Relaxed structures: CeGa

In CeGa, every Ga atom was replaced by Al, Zn or Sn. Each began in the structure of CeGa, and the atoms and the lattice relaxed within its symmetry.

CeAl (Cmcm), unstable to distortion according to a learned potential, relaxed in PBEsol (GPAW) (doubtful):
{"group": "Cmcm", "cell": {"a": 3.185, "b": 12.025, "c": 4.497}, "sites": [["Al", "4c", 0, 0.4425, 0.25], ["Ce", "4c", 0, 0.1806, 0.25]]}

CeSn (Cmcm), held on the lattice of CeGa, spin-polarized, relaxed in PBEsol (GPAW):
{"group": "Cmcm", "cell": {"a": 4.291, "b": 11.031, "c": 4.073}, "sites": [["Ce", "4c", 0, 0.1385, 0.75], ["Sn", "4c", 0, 0.41, 0.75]]}
